Ti3Mo4 (C2/m)

The starting structure is that of Mo (Im-3m), with 3/7 of the Mo replaced by Ti in one ordered arrangement.

Method
Structure relaxed by PBE in the program GPAW. Relaxed separately: the machine-learned potential PET-OMat-S.

Computing times, on virtual CPUs of a shared server
Method | k-points | One run
PBE (GPAW) | 12×8×8 | 7 min on 8 CPUs
PET-OMat-S | n/a | under 1 s on 1 CPU
One run is the wall time to compute the 7-atom cell from scratch, at fixed geometry with those k-points, plus any analysis of its bands, orbitals and charges, which differs between methods.

The density of states is a broadened average over interpolated bands, and can be 20% or more from the value at the Fermi level itself.

Structure
The crystal is monoclinic (C2/m). Its primitive cell in POSCAR format:
Ti3Mo4
1.0
0.244 0 -2.8016
0 -4.3619 0
-9.1117 2.181 -0.1062
Ti Mo
3 4
Direct
0.5426 0.3572 0.7145
0 0.5 0
0.4574 0.6428 0.2855
0.8758 0.7846 0.5691
0.2819 0.9272 0.8543
0.7181 0.0728 0.1457
0.1242 0.2154 0.4309

Stability
At 0 K, PET-OMat-S finds no imaginary vibration in a supercell of 56 atoms.

Properties
Method | Formation energy (eV/atom) | Volume per atom (Å³) | Bulk modulus (GPa) | Density of states at E_F (states/eV per atom)
PBE | −0.097 | 15.92 | n/a | 1.11
PET-OMat-S | −0.098 | 15.93 | 178 | n/a

It has no band gap in PBE, and the states at the Fermi level are mainly Ti d and Mo d.